Relaxed structures: LiAlSn2O6

In LiAlSn2O6, every Sn atom was replaced by Ti, Hf or Pb. Each began in the structure of LiAlSn2O6, and the atoms and the lattice relaxed within its symmetry.

LiAlHf2O6 (Pmm2), unstable to distortion according to a learned potential, relaxed in PBE (VASP):
{"group": "Pmm2", "cell": {"a": 3.457, "b": 9.291, "c": 4.026}, "sites": [["Al", "1a", 0, 0, 0.6787], ["Hf", "2h", 0.5, 0.2839, 0.4598], ["Li", "1b", 0, 0.5, 0.9599], ["O", "1c", 0.5, 0, 0.7889], ["O", "1d", 0.5, 0.5, 0.46], ["O", "2g", 0, 0.1697, 0.4462], ["O", "2h", 0.5, 0.3162, 0.96]]}

LiAlPb2O6 (Pmm2), held on the lattice of LiAlSn2O6, relaxed in PBE (VASP):
{"group": "Pmm2", "cell": {"a": 3.323, "b": 9.546, "c": 3.972}, "sites": [["Al", "1a", 0, 0, 0.7776], ["Li", "1b", 0, 0.5, 0.9002], ["O", "1c", 0.5, 0, 0.9219], ["O", "1d", 0.5, 0.5, 0.4332], ["O", "2g", 0, 0.1377, 0.4588], ["O", "2h", 0.5, 0.3444, 0.9199], ["Pb", "2h", 0.5, 0.274, 0.4146]]}
